Relaxed structures: Zr4Ru2N

Hydrostatic pressure was applied to Zr4Ru2N. The atoms and the lattice relaxed at each pressure.

Zr4Ru2N (Fd-3m), relaxed in PBEsol (VASP):
{"group": "Fd-3m", "origin": 2, "cell": {"a": 12.262}, "sites": [["N", "16d", 0, 0, 0.5], ["Ru", "32e", 0.0384, 0.0384, 0.2116], ["Zr", "16c", 0, 0, 0], ["Zr", "48f", 0.0591, 0.375, 0.875]]}

Zr4Ru2N (Fd-3m), relaxed in LAK (VASP):
{"group": "Fd-3m", "origin": 2, "cell": {"a": 12.524}, "sites": [["N", "16d", 0, 0, 0.5], ["Ru", "32e", 0.0379, 0.0379, 0.2121], ["Zr", "16c", 0, 0, 0], ["Zr", "48f", 0.0588, 0.375, 0.875]]}

Zr4Ru2N (Fd-3m), at 4 GPa, relaxed in PBEsol (VASP):
{"group": "Fd-3m", "origin": 2, "cell": {"a": 12.181}, "sites": [["N", "16d", 0, 0, 0.5], ["Ru", "32e", 0.0382, 0.0382, 0.2118], ["Zr", "16c", 0, 0, 0], ["Zr", "48f", 0.0593, 0.375, 0.875]]}

Zr4Ru2N (Fd-3m), at 4 GPa, relaxed in LAK (VASP):
{"group": "Fd-3m", "origin": 2, "cell": {"a": 12.432}, "sites": [["N", "16d", 0, 0, 0.5], ["Ru", "32e", 0.0379, 0.0379, 0.2121], ["Zr", "16c", 0, 0, 0], ["Zr", "48f", 0.059, 0.375, 0.875]]}

Zr4Ru2N (Fd-3m), at 8 GPa, relaxed in PBEsol (VASP):
{"group": "Fd-3m", "origin": 2, "cell": {"a": 12.106}, "sites": [["N", "16d", 0, 0, 0.5], ["Ru", "32e", 0.0383, 0.0383, 0.2117], ["Zr", "16c", 0, 0, 0], ["Zr", "48f", 0.0594, 0.375, 0.875]]}

Zr4Ru2N (Fd-3m), at 8 GPa, relaxed in LAK (VASP):
{"group": "Fd-3m", "origin": 2, "cell": {"a": 12.348}, "sites": [["N", "16d", 0, 0, 0.5], ["Ru", "32e", 0.0379, 0.0379, 0.2121], ["Zr", "16c", 0, 0, 0], ["Zr", "48f", 0.0592, 0.375, 0.875]]}

Zr4Ru2N (Fd-3m), at 16 GPa, relaxed in PBEsol (VASP):
{"group": "Fd-3m", "origin": 2, "cell": {"a": 11.971}, "sites": [["N", "16d", 0, 0, 0.5], ["Ru", "32e", 0.0381, 0.0381, 0.2119], ["Zr", "16c", 0, 0, 0], ["Zr", "48f", 0.0597, 0.375, 0.875]]}

Zr4Ru2N (Fd-3m), at 16 GPa, relaxed in LAK (VASP):
{"group": "Fd-3m", "origin": 2, "cell": {"a": 12.198}, "sites": [["N", "16d", 0, 0, 0.5], ["Ru", "32e", 0.038, 0.038, 0.212], ["Zr", "16c", 0, 0, 0], ["Zr", "48f", 0.0594, 0.375, 0.875]]}
